Crystal record: ZrCrV4C2 (Amm2)

ZrCrV4C2 was built from NbV2C (Cmcm) by replacing Nb by Zr, then making a 1 + 1 superlattice of Zr and Cr (001) planes (on the ordered crystal's own axes).

VASP relaxed the cell in r2SCAN, with PBE PAW potentials (C, V_sv, Cr, Zr_sv), a 520 eV cutoff, Gaussian smearing of 0.1 eV. That geometry also served for revTPSS (VASP). A copy was also relaxed with PBEsol (Quantum ESPRESSO) and the machine-learned potential SevenNet-0.

Computing times, on virtual CPUs of a shared Intel Xeon server
Method | k-points | One run
r2SCAN (VASP) | 12×12×6 | not given
r2SCAN (GPAW) | 12×12×6 | 8.7 min on 8 CPUs
PBEsol (Quantum ESPRESSO) | 12×12×6 | not given
revTPSS (VASP) | 12×12×6 | not given
TM (VASP) | 12×12×6 | not given
SevenNet-0 | n/a | under 1 s on 1 CPU
PBEsol+DMFT (w2dynamics) | 12×12×6 | not given
One run is the wall time to compute the 8-atom cell from scratch, at fixed geometry with those k-points, plus any analysis of its bands, orbitals and charges, which differs between methods. DMFT's k-points and times are for primitive cells, which can have fewer atoms, and one run covers its bands and all the iterations of its loop.

The properties listed below are for a state with no moment on Cr. The formation energy's elemental references include diamond-cubic C. The density of states is a broadened average over interpolated bands, and can be 20% or more from the value at the Fermi level itself.

Orthorhombic, Amm2 (No. 38), with a = 6.801 Å, b = 3.029 Å, c = 9.018 Å
C 2a (0, 0, 0.263), 2b (1/2, 0, 0.768)
V 4c (0.178, 0, 0.650), 4c (0.296, 0, 0.342)
Cr 2a (0, 0, 0.938)
Zr 2b (1/2, 0, 0.047)

At 0 K, SevenNet-0 finds it unstable against strain.

Method | Formation energy (eV/atom) | Volume per atom (Å³) | Density of states within 0.4 eV of E_F (states/eV per atom)
r2SCAN | −0.232 | 11.61 | 0.67
PBEsol | −0.265 | 11.32 | 0.74
SevenNet-0 | −0.317 | 11.67 | n/a
revTPSS | n/a | n/a | 0.73

It has no band gap in r2SCAN, and the states at the Fermi level are mainly V d and Cr d. Dynamical mean-field theory (PBEsol+DMFT in w2dynamics; U = 4.5 eV and J = 0.7 eV on Cr d; U = 4.9 eV and J = 0.64 eV on V d) describes the paramagnet at 600 K. Such results depend on U and J. The paramagnet is a Fermi liquid. It has a mass enhancement of 1.3 and no large unscreened d moment.